Relaxed structures: In2AlGa5

The amount of Hg in In2AlGa5 was varied, by putting it in place of one Ga atom (12-fold site) in cells of 32, 16 and 8 atoms. In each cell the atoms and the lattice relaxed.

Hg substituting for Ga (12-fold site) in In2AlGa5 (Fmmm), 5% Hg, relaxed in PBE (GPAW):
{"group": "Immm", "cell": {"a": 8.047, "b": 12.346, "c": 13.533}, "sites": [["Al", "2a", 0, 0, 0], ["Al", "2d", 0, 0.5, 0], ["Al", "4h", 0, 0.251, 0.5], ["Ga", "2b", 0, 0.5, 0.5], ["Ga", "4g", 0, 0.2466, 0], ["Ga", "16o", 0.2415, 0.372, 0.1117], ["Ga", "16o", 0.2498, 0.3752, 0.3901], ["Hg", "2c", 0, 0, 0.5], ["In", "4i", 0, 0, 0.2469], ["In", "4j", 0, 0.5, 0.2504], ["In", "8l", 0, 0.2483, 0.2552]]}

Hg substituting for Ga (12-fold site) in In2AlGa5 (Fmmm), 10% Hg, relaxed in PBE (GPAW):
{"group": "Cmmm", "cell": {"a": 8.082, "b": 13.553, "c": 6.193}, "sites": [["Al", "2b", 0, 0.5, 0], ["Al", "2d", 0, 0, 0.5], ["Ga", "2c", 0, 0.5, 0.5], ["Ga", "16r", 0.2449, 0.3877, 0.2548], ["Hg", "2a", 0, 0, 0], ["In", "4i", 0, 0.2517, 0], ["In", "4j", 0, 0.243, 0.5]]}

Hg substituting for Ga (12-fold site) in In2AlGa5 (Fmmm), 20% Hg, relaxed in PBE (GPAW) (doubtful):
{"group": "Fmmm", "cell": {"a": 6.289, "b": 8.636, "c": 12.732}, "sites": [["Al", "4b", 0, 0, 0.5], ["Ga", "16j", 0.25, 0.25, 0.1159], ["Hg", "4a", 0, 0, 0], ["In", "8i", 0, 0, 0.2566]]}
